Relaxed structures: InGaAs2

In strained InGaAs2, one Ga atom in 9 was replaced by Al, Zn or Ge. All runs used one cell of 36 atoms, in which the atoms and the lattice normal to the strained plane relaxed.

InGaAs2 (P3m1), under -1.5% of biaxial strain in the (0001) plane, relaxed in PBE (VASP):
{"group": "P3m1", "cell": {"a": 4.147, "c": 7.005}, "sites": [["As", "1a", 0, 0, 0.1107], ["As", "1c", "2/3", "1/3", 0.6404], ["Ga", "1c", "2/3", "1/3", 0.9962], ["In", "1a", 0, 0, 0.4927]]}

Al substituting for Ga in InGaAs2 (P3m1), under -1.5% of biaxial strain in the (0001) plane, 1 in 9, relaxed in PBE (VASP):
{"group": "R3m", "cell": {"a": 12.442, "c": 21.009}, "sites": [["Al", "3a", 0, 0, 0.2212], ["As", "3a", 0, 0, 0.1031], ["As", "3a", 0, 0, 0.4357], ["As", "3a", 0, 0, 0.769], ["As", "9b", 0.1108, 0.2216, 0.259], ["As", "9b", 0.111, 0.5555, 0.2591], ["As", "9b", 0.1111, 0.2222, 0.9258], ["As", "18c", 0.0001, 0.3333, 0.1023], ["Ga", "3a", 0, 0, 0.5543], ["Ga", "3a", 0, 0, 0.8876], ["Ga", "18c", 0, 0.3334, 0.8877], ["In", "9b", 0.1109, 0.2219, 0.0532], ["In", "9b", 0.1111, 0.5555, 0.3864], ["In", "9b", 0.1111, 0.5556, 0.053]]}

Zn substituting for Ga in InGaAs2 (P3m1), under -1.5% of biaxial strain in the (0001) plane, 1 in 9, relaxed in PBE (VASP):
{"group": "R3m", "cell": {"a": 12.442, "c": 21.053}, "sites": [["As", "3a", 0, 0, 0.1045], ["As", "3a", 0, 0, 0.4355], ["As", "3a", 0, 0, 0.7691], ["As", "9b", 0.1101, 0.5551, 0.5915], ["As", "9b", 0.1104, 0.2208, 0.2592], ["As", "9b", 0.111, 0.5555, 0.2592], ["As", "18c", 0.0004, 0.3347, 0.7697], ["Ga", "3a", 0, 0, 0.5542], ["Ga", "3a", 0, 0, 0.8875], ["Ga", "18c", 0.0004, 0.3357, 0.8884], ["In", "9b", 0.1098, 0.2196, 0.0516], ["In", "9b", 0.1101, 0.555, 0.0516], ["In", "9b", 0.1103, 0.5552, 0.3865], ["Zn", "3a", 0, 0, 0.2219]]}

Ge substituting for Ga in InGaAs2 (P3m1), under -1.5% of biaxial strain in the (0001) plane, 1 in 9, relaxed in PBE (VASP):
{"group": "R3m", "cell": {"a": 12.442, "c": 21.036}, "sites": [["As", "3a", 0, 0, 0.1022], ["As", "3a", 0, 0, 0.4353], ["As", "3a", 0, 0, 0.769], ["As", "9b", 0.1073, 0.5536, 0.9262], ["As", "9b", 0.1107, 0.2215, 0.9261], ["As", "9b", 0.111, 0.2219, 0.5921], ["As", "18c", 0.0004, 0.3344, 0.4356], ["Ga", "3a", 0, 0, 0.5538], ["Ga", "3a", 0, 0, 0.8875], ["Ga", "18c", 0.0019, 0.3345, 0.554], ["Ge", "3a", 0, 0, 0.222], ["In", "9b", 0.1095, 0.5548, 0.7201], ["In", "9b", 0.1107, 0.5553, 0.0539], ["In", "9b", 0.1107, 0.2214, 0.7192]]}
